Crystal record: Zr3TiBi4 (P3m1)

This crystal was modelled from Zr3TiAs4 (P3m1) by replacing As by Bi.

Structure relaxed by r2SCAN in our DFT code. Relaxed separately: the hybrid HSE06 (our DFT code), PBEsol (our DFT code) and the machine-learned potential SevenNet-l3i5.

Computing times, on virtual CPUs of a shared AMD EPYC server
Method | k-points | One run
r2SCAN (our DFT code) | 10×10×3 | 80 s on 1 CPU
r2SCAN (VASP) | 10×10×3 | not given
PBEsol (our DFT code) | 10×10×3 | 46 s on 1 CPU
rSCAN (VASP) | 10×10×3 | not given
HSE06 (our DFT code) | 8×8×3 | 94 s on 6 CPUs
SevenNet-l3i5 | n/a | under 1 s on 1 CPU
PBEsol+DMFT (w2dynamics) | 10×10×2 | not given
One run is the wall time to compute the 8-atom cell from scratch, at fixed geometry with those k-points, plus any analysis of its bands, orbitals and charges, which differs between methods. DMFT's k-points and times are for primitive cells, which can have fewer atoms, and one run covers its bands and all the iterations of its loop.

A machine-learned potential finds that this structure, once disturbed, distorts and gains at least 54 meV per atom. HSE06 tends to make a metal's bands too wide and its moments too large, so a GGA is often nearer to measurement. The density of states is a broadened average over interpolated bands, and can be 20% or more from the value at the Fermi level itself.

The crystal is trigonal (P3m1). Its primitive cell in fractional coordinates:
a, b, c = 4.2, 4.2, 13.603 Å; α, β, γ = 90°, 90°, 120°
Ti 0.3333 0.6667 0.7716
Bi 0 0 0.6502
Bi 0.3333 0.6667 0.1368
Bi 0.6667 0.3333 0.3933
Bi 0.6667 0.3333 0.8784
Zr 0 0 0.0035
Zr 0 0 0.2706
Zr 0.3333 0.6667 0.5163

Property | r2SCAN | HSE06 | PBEsol | SevenNet-l3i5
Formation energy (eV/atom) | −0.331 | −0.323 | −0.283 | −0.263
Volume per atom (Å³) | 25.98 | 25.46 | 25.14 | 25.79
Bulk modulus (GPa) | 86 | 91 | 89 | 71
Density of states at E_F (states/eV per atom) | 0.59 | 0.44 | 0.55 | n/a
Shear modulus (GPa) | 39 | 39 | 38 | 17
Debye temperature from elasticity (K) | 231 | 231 | 226 | 154
Highest phonon at Γ (cm⁻¹) | n/a | 219 | 219 | 204

It has no band gap in r2SCAN, and the states at the Fermi level are mainly Zr d and Ti d. It has none in HSE06 either. Dynamical mean-field theory (PBEsol+DMFT in w2dynamics; U = 3.7 eV and J = 0.57 eV on Ti d) describes the paramagnet at 600 K. Such results depend on U and J. The paramagnet is a Fermi liquid. It has a mass enhancement of 1.2 and no large unscreened d moment.

At 0 K, PBEsol finds no imaginary vibration at the zone centre, though SevenNet-l3i5 finds it unstable, with imaginary vibration in a supercell of 32 atoms (down to 35i cm⁻¹).